Computed properties of Ti5W (Amm2)

Ti5W was modelled from Ti5Nb (Amm2) by replacing Nb by Ta, then replacing Ta by W.

Structure relaxed by r2SCAN in the program VASP. Also run on that structure: the hybrid HSE06 (VASP) and RPA@r2SCAN (VASP). Relaxed separately: PBEsol (VASP).

Computing times, on virtual CPUs of a shared Intel Xeon server
Method | k-points | One run
r2SCAN (VASP) | 12×8×12 | not given
r2SCAN (GPAW) | 12×8×12 | 11 min on 8 CPUs
PBEsol (VASP) | 12×8×12 | not given
MS-PBEl (VASP) | 12×8×12 | not given
HSE06 (VASP) | 10×8×10 | not given
RPA@r2SCAN (VASP) | n/a | not given
One run is the wall time to compute the 6-atom cell from scratch, at fixed geometry with those k-points, plus any analysis of its bands, orbitals and charges, which differs between methods. HSE06 (VASP) takes its exact exchange from every second k-point along each axis. The RPA's time for a cell covers about twenty starts of its program, on the primitive cell and several k-meshes, which count as one run.

The RPA's numerical error is about 5 meV per atom in a crystal with a clear gap and 15 in one without, or at times three times that, so it doesn't resolve smaller differences. HSE06 tends to make a metal's bands too wide and its moments too large, so a GGA is often nearer to measurement. The density of states is a broadened average over interpolated bands, and can be 20% or more from the value at the Fermi level itself.

The crystal is orthorhombic (Amm2). Its primitive cell in extended XYZ format, in Å:
6
Lattice="0 -3.2437 0 0 0 -4.4676 6.9837 1.6218 0" pbc="T T T"
Ti 6.888 -1.622 0
Ti 2.316 -1.622 0
Ti 4.67 0 0
Ti 4.319 -1.622 -2.234
Ti 1.787 0 -2.234
W 6.555 0 -2.234

Property | r2SCAN | HSE06 | PBEsol | RPA@r2SCAN
Formation energy (eV/atom) | 0.068 | n/a | 0.049 | 0.089
Volume per atom (Å³) | 16.87 | n/a | 16.24 | n/a
Density of states at E_F (states/eV per atom) | 1.31 | 0.76 | 1.46 | n/a

It has no band gap in r2SCAN, and the states at the Fermi level are mainly Ti d. It has none in HSE06 either. The force field EAM has no result, as it relaxes the crystal to another structure.

At 0 K, the machine-learned potential PET-OMat-S finds it unstable, with imaginary vibration in a supercell of 48 atoms (down to 34i cm⁻¹). In r2SCAN it is unstable against its elements.